Magnetic moments of LaVRhSn4 (Pnma)

The starting structure is that of LaRh2Sn4 (Pnma), with the Rh on one of its sites replaced by V.

Method
VASP relaxed the atoms and the lattice in PBE, with PBE PAW potentials (V_pv, Rh_pv, Sn_d, La), a 520 eV cutoff, Gaussian smearing of 0.1 eV and 2×6×4 k-points along the computed cell's own vectors. The spins are collinear and spin–orbit coupling is left out, so no moment has an orbital part. An atom's moment is the part within a sphere round it, so the atoms' moments needn't add up to the cell's. In a test, such moments on V to Ni lay typically 0.2 to 0.4 μB from measured ordered moments. In a test, a search of spin orders like the one below ended with antiparallel spins for three in four known antiferromagnets, and with parallel ones for seven in eight ferromagnets.

Computing times, on virtual CPUs of a shared Intel Xeon server
Method | k-points | Work | Runs | Total CPU time
PBE (VASP) | 2×6×4 | 1 cell of 28 atoms, relaxed | 5 | 21 h
A total includes any relaxation, mostly from another method's geometry, and further runs for band edges, spin states, other properties or references, whose cells and meshes can differ.

The PBE formation energy is against the pure elements, each relaxed by the same method, and has no fitted corrections. In a test on known compounds, such values lay typically 0.05 eV per atom from measured enthalpies, and over 0.18 in one case of ten. It doesn't show whether the crystal is stable against other compounds.

Structure
The crystal is orthorhombic, Pnma (No. 62), with a = 19.284 Å, b = 4.681 Å, c = 7.143 Å. These and the sites are of the conventional cell, and the computed one has 28 atoms.

Element | Site | Position | Spin moment in PBE (μB)
V | 4c | 0.2855, 1/4, 0.0048 | 2.09
Rh | 4c | 0.0329, 1/4, 0.2498 | −0.02
Sn | 4c | 0.1764, 1/4, 0.2872 | −0.01
Sn | 4c | 0.1906, 1/4, 0.7093 | −0.02
Sn | 4c | 0.0304, 1/4, 0.8606 | 0.00
Sn | 4c | 0.0684, 3/4, 0.4846 | 0.00
La | 4c | 0.3621, 1/4, 0.4880 | 0.00

Results
Property | Method and value
Net spin moment of the 28-atom cell | PBE gives 9.83 μB
Formation energy | PBE gives −0.372 eV/atom
Volume | PBE gives 23.03 Å³ per atom

In PBE the state given has parallel spins, and no gap or one of under 0.1 eV. Its spins started with sizes of 2.5 μB on V. The crystal was first relaxed from a start with parallel spins, and two other patterns of signs were then tried at that geometry. The first state is the one given. The nearest other had antiparallel spins that cancel, and lay within 1 meV per atom of V of it, above or below. So small a difference leaves the true order open. The relaxation kept the symmetry of the atoms and their starting spins. Any distortions of under 0.02 Å were then averaged out.